Relaxed structures: Ge5S2SeTe2

In Ge5S2SeTe2, every Ge atom was replaced by Cd, Sn or Pb. Each began in the structure of Ge5S2SeTe2, and the atoms and the lattice relaxed within its symmetry.

Ge5S2SeTe2 (I4mm), unstable to distortion according to a learned potential, relaxed in r2SCAN (VASP):
{"group": "I4mm", "cell": {"a": 4.049, "c": 29.299}, "sites": [["Ge", "2a", 0, 0, 0.1992], ["Ge", "2a", 0, 0, 0.401], ["Ge", "2a", 0, 0, 0.5899], ["Ge", "2a", 0, 0, 0.7893], ["Ge", "2a", 0, 0, 0.9899], ["S", "2a", 0, 0, 0.7074], ["S", "2a", 0, 0, 0.9085], ["Se", "2a", 0, 0, 0.5026], ["Te", "2a", 0, 0, 0.1053], ["Te", "2a", 0, 0, 0.3069]]}

Ge5S2SeTe2 (I4mm), unstable to distortion according to a learned potential, relaxed in PBEsol (VASP):
{"group": "I4mm", "cell": {"a": 3.997, "c": 28.789}, "sites": [["Ge", "2a", 0, 0, 0.2003], ["Ge", "2a", 0, 0, 0.4028], ["Ge", "2a", 0, 0, 0.5921], ["Ge", "2a", 0, 0, 0.7894], ["Ge", "2a", 0, 0, 0.9911], ["S", "2a", 0, 0, 0.7051], ["S", "2a", 0, 0, 0.9071], ["Se", "2a", 0, 0, 0.502], ["Te", "2a", 0, 0, 0.104], ["Te", "2a", 0, 0, 0.3061]]}

Ge5S2SeTe2 (I4mm), unstable to distortion according to a learned potential, relaxed in LAK (VASP):
{"group": "I4mm", "cell": {"a": 4.147, "c": 30.391}, "sites": [["Ge", "2a", 0, 0, 0.1977], ["Ge", "2a", 0, 0, 0.3992], ["Ge", "2a", 0, 0, 0.5883], ["Ge", "2a", 0, 0, 0.7887], ["Ge", "2a", 0, 0, 0.9887], ["S", "2a", 0, 0, 0.7092], ["S", "2a", 0, 0, 0.91], ["Se", "2a", 0, 0, 0.5037], ["Te", "2a", 0, 0, 0.1066], ["Te", "2a", 0, 0, 0.3078]]}

Ge5S2SeTe2 (I4mm), unstable to distortion according to a learned potential, relaxed in LDA (SIESTA):
{"group": "I4mm", "cell": {"a": 3.997, "c": 28.658}, "sites": [["Ge", "2a", 0, 0, 0.1998], ["Ge", "2a", 0, 0, 0.4026], ["Ge", "2a", 0, 0, 0.5941], ["Ge", "2a", 0, 0, 0.79], ["Ge", "2a", 0, 0, 0.9913], ["S", "2a", 0, 0, 0.7042], ["S", "2a", 0, 0, 0.906], ["Se", "2a", 0, 0, 0.5028], ["Te", "2a", 0, 0, 0.1034], ["Te", "2a", 0, 0, 0.3058]]}

Cd5S2SeTe2 (I4mm), unstable to distortion according to a learned potential, relaxed in PBEsol (VASP):
{"group": "I4mm", "cell": {"a": 3.884, "c": 32.86}, "sites": [["Cd", "2a", 0, 0, 0.1975], ["Cd", "2a", 0, 0, 0.4009], ["Cd", "2a", 0, 0, 0.5834], ["Cd", "2a", 0, 0, 0.7859], ["Cd", "2a", 0, 0, 0.987], ["S", "2a", 0, 0, 0.7093], ["S", "2a", 0, 0, 0.9102], ["Se", "2a", 0, 0, 0.5027], ["Te", "2a", 0, 0, 0.1102], ["Te", "2a", 0, 0, 0.313]]}

Cd5S2SeTe2 (I4mm), unstable to distortion according to a learned potential, relaxed in LAK (VASP):
{"group": "I4mm", "cell": {"a": 3.99, "c": 34.518}, "sites": [["Cd", "2a", 0, 0, 0.194], ["Cd", "2a", 0, 0, 0.3988], ["Cd", "2a", 0, 0, 0.5839], ["Cd", "2a", 0, 0, 0.7848], ["Cd", "2a", 0, 0, 0.987], ["S", "2a", 0, 0, 0.7103], ["S", "2a", 0, 0, 0.9124], ["Se", "2a", 0, 0, 0.5051], ["Te", "2a", 0, 0, 0.1104], ["Te", "2a", 0, 0, 0.3134]]}

Cd5S2SeTe2 (I4mm), unstable to distortion according to a learned potential, relaxed in LDA (SIESTA):
{"group": "I4mm", "cell": {"a": 3.843, "c": 31.888}, "sites": [["Cd", "2a", 0, 0, 0.1989], ["Cd", "2a", 0, 0, 0.4021], ["Cd", "2a", 0, 0, 0.5842], ["Cd", "2a", 0, 0, 0.7859], ["Cd", "2a", 0, 0, 0.9872], ["S", "2a", 0, 0, 0.708], ["S", "2a", 0, 0, 0.909], ["Se", "2a", 0, 0, 0.502], ["Te", "2a", 0, 0, 0.11], ["Te", "2a", 0, 0, 0.3127]]}

Sn5S2SeTe2 (I4mm), unstable to distortion according to a learned potential, relaxed in r2SCAN (VASP):
{"group": "I4mm", "cell": {"a": 4.32, "c": 31.302}, "sites": [["S", "2a", 0, 0, 0.7058], ["S", "2a", 0, 0, 0.908], ["Se", "2a", 0, 0, 0.5013], ["Sn", "2a", 0, 0, 0.2], ["Sn", "2a", 0, 0, 0.4024], ["Sn", "2a", 0, 0, 0.5909], ["Sn", "2a", 0, 0, 0.7898], ["Sn", "2a", 0, 0, 0.9914], ["Te", "2a", 0, 0, 0.1045], ["Te", "2a", 0, 0, 0.3059]]}

Sn5S2SeTe2 (I4mm), unstable to distortion according to a learned potential, relaxed in PBEsol (VASP):
{"group": "I4mm", "cell": {"a": 4.264, "c": 30.62}, "sites": [["S", "2a", 0, 0, 0.7031], ["S", "2a", 0, 0, 0.9063], ["Se", "2a", 0, 0, 0.5019], ["Sn", "2a", 0, 0, 0.2002], ["Sn", "2a", 0, 0, 0.4037], ["Sn", "2a", 0, 0, 0.5945], ["Sn", "2a", 0, 0, 0.7899], ["Sn", "2a", 0, 0, 0.9925], ["Te", "2a", 0, 0, 0.1027], ["Te", "2a", 0, 0, 0.3051]]}

Sn5S2SeTe2 (I4mm), unstable to distortion according to a learned potential, relaxed in LAK (VASP):
{"group": "I4mm", "cell": {"a": 4.438, "c": 32.417}, "sites": [["S", "2a", 0, 0, 0.7082], ["S", "2a", 0, 0, 0.9095], ["Se", "2a", 0, 0, 0.5032], ["Sn", "2a", 0, 0, 0.198], ["Sn", "2a", 0, 0, 0.3997], ["Sn", "2a", 0, 0, 0.589], ["Sn", "2a", 0, 0, 0.7891], ["Sn", "2a", 0, 0, 0.9896], ["Te", "2a", 0, 0, 0.1062], ["Te", "2a", 0, 0, 0.3075]]}

Sn5S2SeTe2 (I4mm), unstable to distortion according to a learned potential, relaxed in LDA (SIESTA):
{"group": "I4mm", "cell": {"a": 4.255, "c": 30.209}, "sites": [["S", "2a", 0, 0, 0.7019], ["S", "2a", 0, 0, 0.9031], ["Se", "2a", 0, 0, 0.503], ["Sn", "2a", 0, 0, 0.1996], ["Sn", "2a", 0, 0, 0.4037], ["Sn", "2a", 0, 0, 0.5987], ["Sn", "2a", 0, 0, 0.7924], ["Sn", "2a", 0, 0, 0.9926], ["Te", "2a", 0, 0, 0.1006], ["Te", "2a", 0, 0, 0.3045]]}

Pb5S2SeTe2 (I4mm), unstable to distortion according to a learned potential, relaxed in r2SCAN (VASP):
{"group": "I4mm", "cell": {"a": 4.421, "c": 32.033}, "sites": [["Pb", "2a", 0, 0, 0.1999], ["Pb", "2a", 0, 0, 0.4031], ["Pb", "2a", 0, 0, 0.5932], ["Pb", "2a", 0, 0, 0.7901], ["Pb", "2a", 0, 0, 0.9924], ["S", "2a", 0, 0, 0.7033], ["S", "2a", 0, 0, 0.9067], ["Se", "2a", 0, 0, 0.5015], ["Te", "2a", 0, 0, 0.1039], ["Te", "2a", 0, 0, 0.3059]]}

Pb5S2SeTe2 (I4mm), unstable to distortion according to a learned potential, relaxed in PBEsol (VASP):
{"group": "I4mm", "cell": {"a": 4.37, "c": 31.199}, "sites": [["Pb", "2a", 0, 0, 0.1998], ["Pb", "2a", 0, 0, 0.4041], ["Pb", "2a", 0, 0, 0.5977], ["Pb", "2a", 0, 0, 0.7916], ["Pb", "2a", 0, 0, 0.993], ["S", "2a", 0, 0, 0.7014], ["S", "2a", 0, 0, 0.9039], ["Se", "2a", 0, 0, 0.5023], ["Te", "2a", 0, 0, 0.1014], ["Te", "2a", 0, 0, 0.3048]]}

Pb5S2SeTe2 (I4mm), unstable to distortion according to a learned potential, relaxed in LAK (VASP):
{"group": "I4mm", "cell": {"a": 4.501, "c": 33.245}, "sites": [["Pb", "2a", 0, 0, 0.1992], ["Pb", "2a", 0, 0, 0.4016], ["Pb", "2a", 0, 0, 0.5897], ["Pb", "2a", 0, 0, 0.7895], ["Pb", "2a", 0, 0, 0.9908], ["S", "2a", 0, 0, 0.7059], ["S", "2a", 0, 0, 0.9083], ["Se", "2a", 0, 0, 0.5011], ["Te", "2a", 0, 0, 0.1063], ["Te", "2a", 0, 0, 0.3076]]}

Pb5S2SeTe2 (I4mm), unstable to distortion according to a learned potential, relaxed in LDA (SIESTA):
{"group": "I4mm", "cell": {"a": 4.351, "c": 30.689}, "sites": [["Pb", "2a", 0, 0, 0.1995], ["Pb", "2a", 0, 0, 0.4039], ["Pb", "2a", 0, 0, 0.6061], ["Pb", "2a", 0, 0, 0.8014], ["Pb", "2a", 0, 0, 0.9936], ["S", "2a", 0, 0, 0.7007], ["S", "2a", 0, 0, 0.8979], ["Se", "2a", 0, 0, 0.5006], ["Te", "2a", 0, 0, 0.0958], ["Te", "2a", 0, 0, 0.3005]]}

Sn5S2SeTe2 (I4mm), held on the lattice of Ge5S2SeTe2, relaxed in r2SCAN (VASP):
{"group": "I4mm", "cell": {"a": 4.049, "c": 29.293}, "sites": [["S", "2a", 0, 0, 0.7015], ["S", "2a", 0, 0, 0.8971], ["Se", "2a", 0, 0, 0.5003], ["Sn", "2a", 0, 0, 0.1991], ["Sn", "2a", 0, 0, 0.4037], ["Sn", "2a", 0, 0, 0.6085], ["Sn", "2a", 0, 0, 0.8024], ["Sn", "2a", 0, 0, 0.9929], ["Te", "2a", 0, 0, 0.0945], ["Te", "2a", 0, 0, 0.3]]}

Sn5S2SeTe2 (I4mm), held on the lattice of Ge5S2SeTe2, relaxed in PBEsol (VASP):
{"group": "I4mm", "cell": {"a": 3.997, "c": 28.79}, "sites": [["S", "2a", 0, 0, 0.703], ["S", "2a", 0, 0, 0.8959], ["Se", "2a", 0, 0, 0.5034], ["Sn", "2a", 0, 0, 0.1985], ["Sn", "2a", 0, 0, 0.4046], ["Sn", "2a", 0, 0, 0.6088], ["Sn", "2a", 0, 0, 0.8003], ["Sn", "2a", 0, 0, 0.9909], ["Te", "2a", 0, 0, 0.0936], ["Te", "2a", 0, 0, 0.3009]]}

Sn5S2SeTe2 (I4mm), held on the lattice of Ge5S2SeTe2, relaxed in LAK (VASP):
{"group": "I4mm", "cell": {"a": 4.148, "c": 30.376}, "sites": [["S", "2a", 0, 0, 0.6963], ["S", "2a", 0, 0, 0.8974], ["Se", "2a", 0, 0, 0.4952], ["Sn", "2a", 0, 0, 0.1995], ["Sn", "2a", 0, 0, 0.4041], ["Sn", "2a", 0, 0, 0.6096], ["Sn", "2a", 0, 0, 0.8099], ["Sn", "2a", 0, 0, 0.9967], ["Te", "2a", 0, 0, 0.0944], ["Te", "2a", 0, 0, 0.297]]}

Sn5S2SeTe2 (I4mm), held on the lattice of Ge5S2SeTe2, relaxed in LDA (SIESTA):
{"group": "I4mm", "cell": {"a": 3.997, "c": 28.661}, "sites": [["S", "2a", 0, 0, 0.7029], ["S", "2a", 0, 0, 0.8955], ["Se", "2a", 0, 0, 0.5043], ["Sn", "2a", 0, 0, 0.1988], ["Sn", "2a", 0, 0, 0.4045], ["Sn", "2a", 0, 0, 0.608], ["Sn", "2a", 0, 0, 0.7997], ["Sn", "2a", 0, 0, 0.9911], ["Te", "2a", 0, 0, 0.0939], ["Te", "2a", 0, 0, 0.3013]]}
